Y4Ni2SiGe3 (Cm)

Y4Ni2SiGe3 was built from Y2NiSi2 (C2/m) by replacing 75% of the Si by Ge in an ordered pattern.

Structure relaxed by PBEsol in the program GPAW. Also run on that structure: the hybrid HSE06 (VASP). Relaxed separately: the machine-learned potential PET-OMat-S.

Computing times, on virtual CPUs of a shared AMD EPYC server
Method | k-points | One run
PBEsol (GPAW) | 8×8×4 | 3.8 min on 8 CPUs
r2SCAN (VASP) | 8×8×4 | not given
OFR2 (VASP) | 8×8×4 | not given
HSE06 (VASP) | 8×8×4 | not given
PET-OMat-S | n/a | under 1 s on 1 CPU
One run is the wall time to compute the 10-atom cell from scratch, at fixed geometry with those k-points, plus any analysis of its bands, orbitals and charges, which differs between methods. HSE06 (VASP) takes its exact exchange from every second k-point along each axis.

The properties listed below are for a state with no moment on Ni. HSE06 tends to make a metal's bands too wide and its moments too large, so a GGA is often nearer to measurement. The density of states is a broadened average over interpolated bands, and can be 20% or more from the value at the Fermi level itself. The k-mesh alone can make changes of about 3% in the density of states, so its trend here is hardly resolved.

The crystal is monoclinic (Cm). Its primitive cell in POSCAR format:
Y4Ni2SiGe3
1.0
5.1325 -2.0842 0.028
5.1325 2.0842 0.028
-4.7415 0 8.8583
Ge Si Ni Y
3 1 2 4
Direct
0.3438 0.3438 0.4374
0.6548 0.6548 0.5627
0.5154 0.5154 0.8812
0.4891 0.4891 0.122
0.2772 0.2772 0.6531
0.7183 0.7183 0.3434
0.0056 0.0056 0.3292
0.9928 0.9928 0.6684
0.1898 0.1898 0.1096
0.8132 0.8132 0.893

Property | PBEsol | HSE06 | PET-OMat-S
Formation energy (eV/atom) | −0.893 | n/a | −0.838
Volume per atom (Å³) | 19.01 | n/a | 19.73
Bulk modulus (GPa) | n/a | n/a | 92
Density of states within 0.4 eV of E_F (states/eV per atom) | 0.65 | 0.49 | n/a

It has no band gap in PBEsol, and the states at the Fermi level are mainly Y d and Ni d. It has none in HSE06 either.

At 0 K, PET-OMat-S finds no imaginary vibration in a supercell of 40 atoms. Its PBEsol energy of mixing from Y2NiSi2 and Y2NiGe2 in the C2/m structure is +7 meV/atom.